Relaxed structures: B2NP

One point defect at a time was put into B2NP: B vacancy (site 1 of 4); B vacancy (site 4 of 4); B-on-P antisite (site 2 of 2). The perfect cell has 32 atoms. Its lattice was held, and the atoms relaxed.

A neutral B vacancy (site 1 of 4) in B2NP (R3m), 32-atom cell, relaxed in r2SCAN (doubtful: the result may have an error that comes from the set-up or the analysis):
{"group": "R3m", "cell": {"a": 5.831, "c": 28.542}, "sites": [["B", "3a", 0, 0, 0.2643], ["B", "3a", 0, 0, 0.4993], ["B", "3a", 0, 0, 0.7385], ["B", "9b", 0.0032, 0.5016, 0.265], ["B", "9b", 0.0187, 0.5094, 0.7376], ["B", "9b", 0.167, 0.334, 0.834], ["B", "9b", 0.1774, 0.3548, 0.3343], ["N", "3a", 0, 0, 0.0606], ["N", "3a", 0, 0, 0.3169], ["N", "9b", 0.0519, 0.5259, 0.3145], ["N", "9b", 0.1716, 0.3432, 0.3881], ["P", "3a", 0, 0, 0.5646], ["P", "3a", 0, 0, 0.808], ["P", "9b", 0.0004, 0.5002, 0.8071], ["P", "9b", 0.1683, 0.3367, 0.9017]]}

A neutral B vacancy (site 1 of 4) in B2NP (R3m), 32-atom cell, relaxed in PBEsol (doubtful: the result may have an error that comes from the set-up or the analysis):
{"group": "R3m", "cell": {"a": 5.801, "c": 28.535}, "sites": [["B", "3a", 0, 0, 0.2645], ["B", "3a", 0, 0, 0.4997], ["B", "3a", 0, 0, 0.7383], ["B", "9b", 0.0028, 0.5014, 0.2652], ["B", "9b", 0.0162, 0.5081, 0.7373], ["B", "9b", 0.1671, 0.3343, 0.8342], ["B", "9b", 0.1763, 0.3527, 0.3342], ["N", "3a", 0, 0, 0.0607], ["N", "3a", 0, 0, 0.3171], ["N", "9b", 0.051, 0.5255, 0.3148], ["N", "9b", 0.1708, 0.3416, 0.3882], ["P", "3a", 0, 0, 0.5647], ["P", "3a", 0, 0, 0.8076], ["P", "9b", 0.1667, 0.3333, 0.14], ["P", "9b", 0.1682, 0.3365, 0.9015]]}

A neutral B vacancy (site 4 of 4) in B2NP (R3m), 32-atom cell, relaxed in r2SCAN:
{"group": "R3m", "cell": {"a": 5.831, "c": 28.542}, "sites": [["B", "3a", 0, 0, 0.0041], ["B", "3a", 0, 0, 0.2622], ["B", "3a", 0, 0, 0.502], ["B", "9b", 0.0001, 0.5001, 0.2644], ["B", "9b", 0.0067, 0.5033, 0.4991], ["B", "9b", 0.1694, 0.3389, 0.3373], ["B", "9b", 0.1811, 0.3621, 0.071], ["N", "3a", 0, 0, 0.0556], ["N", "3a", 0, 0, 0.3136], ["N", "9b", 0.0018, 0.5009, 0.3181], ["N", "9b", 0.0437, 0.5218, 0.0544], ["P", "3a", 0, 0, 0.5687], ["P", "3a", 0, 0, 0.8011], ["P", "9b", 0.0049, 0.5025, 0.5667], ["P", "9b", 0.1677, 0.3355, 0.1403]]}

A neutral B vacancy (site 4 of 4) in B2NP (R3m), 32-atom cell, relaxed in PBEsol:
{"group": "R3m", "cell": {"a": 5.801, "c": 28.535}, "sites": [["B", "3a", 0, 0, 0.0039], ["B", "3a", 0, 0, 0.2622], ["B", "3a", 0, 0, 0.5023], ["B", "9b", 0.0109, 0.5054, 0.499], ["B", "9b", 0.1669, 0.3339, 0.5982], ["B", "9b", 0.1686, 0.3372, 0.3372], ["B", "9b", 0.1798, 0.3595, 0.071], ["N", "3a", 0, 0, 0.0559], ["N", "3a", 0, 0, 0.3139], ["N", "9b", 0.0007, 0.5003, 0.3184], ["N", "9b", 0.0426, 0.5213, 0.0547], ["P", "3a", 0, 0, 0.5689], ["P", "3a", 0, 0, 0.798], ["P", "9b", 0.0056, 0.5028, 0.5665], ["P", "9b", 0.1675, 0.335, 0.1403]]}

A neutral B-on-P antisite (site 2 of 2) in B2NP (R3m), 32-atom cell, relaxed in r2SCAN:
{"group": "R3m", "cell": {"a": 5.831, "c": 28.542}, "sites": [["B", "3a", 0, 0, 0.0022], ["B", "3a", 0, 0, 0.2617], ["B", "3a", 0, 0, 0.5007], ["B", "3a", 0, 0, 0.7441], ["B", "3a", 0, 0, 0.8044], ["B", "9b", 0.0246, 0.5123, 0.4988], ["B", "9b", 0.1667, 0.3335, 0.3354], ["B", "9b", 0.1671, 0.3341, 0.5963], ["B", "9b", 0.1703, 0.3406, 0.0725], ["N", "3a", 0, 0, 0.0552], ["N", "3a", 0, 0, 0.316], ["N", "9b", 0, 0.5, 0.3171], ["N", "9b", 0.0059, 0.5029, 0.0552], ["P", "3a", 0, 0, 0.5679], ["P", "9b", 0.001, 0.5005, 0.8077], ["P", "9b", 0.0027, 0.5013, 0.5662]]}

A neutral B-on-P antisite (site 2 of 2) in B2NP (R3m), 32-atom cell, relaxed in PBEsol:
{"group": "R3m", "cell": {"a": 5.801, "c": 28.535}, "sites": [["B", "3a", 0, 0, 0.0021], ["B", "3a", 0, 0, 0.262], ["B", "3a", 0, 0, 0.5009], ["B", "3a", 0, 0, 0.7436], ["B", "3a", 0, 0, 0.804], ["B", "9b", 0.027, 0.5135, 0.4988], ["B", "9b", 0.1667, 0.3334, 0.3353], ["B", "9b", 0.1672, 0.3344, 0.5967], ["B", "9b", 0.1698, 0.3397, 0.0723], ["N", "3a", 0, 0, 0.0553], ["N", "3a", 0, 0, 0.3162], ["N", "9b", 0.005, 0.5025, 0.0553], ["N", "9b", 0.1667, 0.3335, 0.6507], ["P", "3a", 0, 0, 0.5678], ["P", "9b", 0.0017, 0.5008, 0.8075], ["P", "9b", 0.0028, 0.5014, 0.5661]]}
